Crystal record: Fe4O3F5 (Cmcm)

The starting structure is Materials Project mp-753020.

VASP relaxed the atoms and the lattice in PBE+U, with PBE PAW potentials (O, F, Fe_pv), a 520 eV cutoff, Gaussian smearing of 0.05 eV, U = 5.3 eV on Fe d and 5×5×2 k-points along the computed cell's own vectors. r2SCAN was run once at that geometry, with no U, from the same starting spins. The spins are collinear and spin–orbit coupling is left out, so no moment has an orbital part. An atom's moment is the part within a sphere round it, so the atoms' moments needn't add up to the cell's. In a test, such moments on V to Ni lay typically 0.2 to 0.4 μB from measured ordered moments. In a test, a search of spin orders like the one below ended with antiparallel spins for three in four known antiferromagnets, and with parallel ones for seven in eight ferromagnets.

Computing times, on virtual CPUs of a shared Intel Xeon server
Method | k-points | Work | Runs | Total CPU time
PBE+U (VASP) | 5×5×2 | 1 cell of 24 atoms, relaxed | 6 | 7.3 h
r2SCAN (VASP) | 5×5×2 | 1 cell of 24 atoms, fixed geometry | 1 | 2.6 h
A total includes any relaxation, mostly from another method's geometry, and further runs for band edges, spin states, other properties or references, whose cells and meshes can differ.

The PBE+U formation energy is against the pure elements, each relaxed by the same method but with no U on Fe. It includes the fitted corrections of Wang et al. (2021) that the Materials Project uses: −0.687 eV for each O, −0.462 eV for each F and −2.256 eV for each Fe. In a test on known compounds, such values lay typically 0.05 eV per atom from measured enthalpies, and over 0.18 in one case of ten. It doesn't show whether the crystal is stable against other compounds.

The crystal is orthorhombic, Cmcm (No. 63), with a = 7.019 Å, b = 6.472 Å, c = 12.326 Å. These and the sites are of the conventional cell, and the computed one has 24 atoms.

Element | Site | Position | Spin moment in PBE+U (μB) | Spin moment in r2SCAN (μB)
O | 8f | 0, 0.2969, 0.0023 | 0.11 | 0.20
O | 4c | 0, 0.6706, 1/4 | 0.19 | 0.14
F | 16h | 0.2019, 0.0051, 0.6195 | −0.03 | −0.03
F | 4c | 0, 0.2845, 1/4 | 0.05 | 0.03
Fe | 4a | 0, 0, 0 | −4.30 | −3.97
Fe | 4c | 0, 0.0306, 3/4 | −3.73 | −3.81
Fe | 8f | 0, 0.5084, 0.1185 | 4.30 | 4.10

Net spin moment of the 24-atom cell: PBE+U gives 2.00 μB, r2SCAN gives 1.89 μB
Formation energy: PBE+U gives −2.212 eV/atom
Volume: PBE+U gives 11.67 Å³ per atom

In PBE+U the state given has antiparallel spins that don't cancel, and a gap at the computed k-points. Its spins started with sizes of 5 μB on Fe. The crystal was first relaxed from a start with parallel spins, and two other patterns of signs were then tried at that geometry. The lower lay 126 meV per atom of Fe below the first state, so it was relaxed in its turn and is the one given. The first had parallel spins, with a net moment of 38.00 μB for this cell. An order that wasn't tried may lie lower. The relaxation kept the symmetry of the atoms and their starting spins. Any distortions of under 0.02 Å were then averaged out.